Relaxed structures: MnFe2CoNi

In MnFe2CoNi, every Mn atom was replaced by Ti, Cu, Pd or Pt. Each began in the structure of MnFe2CoNi, and the atoms and the lattice relaxed within its symmetry.

TiFe2CoNi (P4mm), held on the lattice of MnFe2CoNi, spin-polarized, relaxed in PBEsol:
{"group": "P4mm", "cell": {"a": 2.462, "c": 17.532}, "sites": [["Co", "1b", 0.5, 0.5, 0.4072], ["Co", "1b", 0.5, 0.5, 0.5879], ["Fe", "1a", 0, 0, 0.1241], ["Fe", "1a", 0, 0, 0.3139], ["Fe", "1a", 0, 0, 0.4976], ["Fe", "1a", 0, 0, 0.6814], ["Ni", "1b", 0.5, 0.5, 0.2177], ["Ni", "1b", 0.5, 0.5, 0.7753], ["Ti", "1a", 0, 0, 0.8811], ["Ti", "1b", 0.5, 0.5, 0.014]]}
